Relaxed structures: CeAgZnAs2

In CeAgZnAs2, one Zn atom in 6 was replaced by Al or In. All runs used one cell of 30 atoms, in which the atoms and the lattice relaxed.

Al substituting for Zn in CeAgZnAs2 (P3m1), 1 in 6, spin-polarized, relaxed in PBE:
{"group": "P31m", "cell": {"a": 7.507, "c": 13.832}, "sites": [["Ag", "3c", 0, 0.6618, 0.6796], ["Ag", "3c", 0, 0.6679, 0.1813], ["Al", "1a", 0, 0, 0.8136], ["As", "1a", 0, 0, 0.1221], ["As", "1a", 0, 0, 0.6289], ["As", "2b", "1/3", "2/3", 0.1248], ["As", "2b", "1/3", "2/3", 0.6221], ["As", "3c", 0, 0.6672, 0.3782], ["As", "3c", 0, 0.6737, 0.8764], ["Ce", "3c", 0, 0.3331, 0.5036], ["Ce", "3c", 0, 0.3365, 0.0058], ["Zn", "1a", 0, 0, 0.3129], ["Zn", "2b", "1/3", "2/3", 0.3148], ["Zn", "2b", "1/3", "2/3", 0.8122]]}
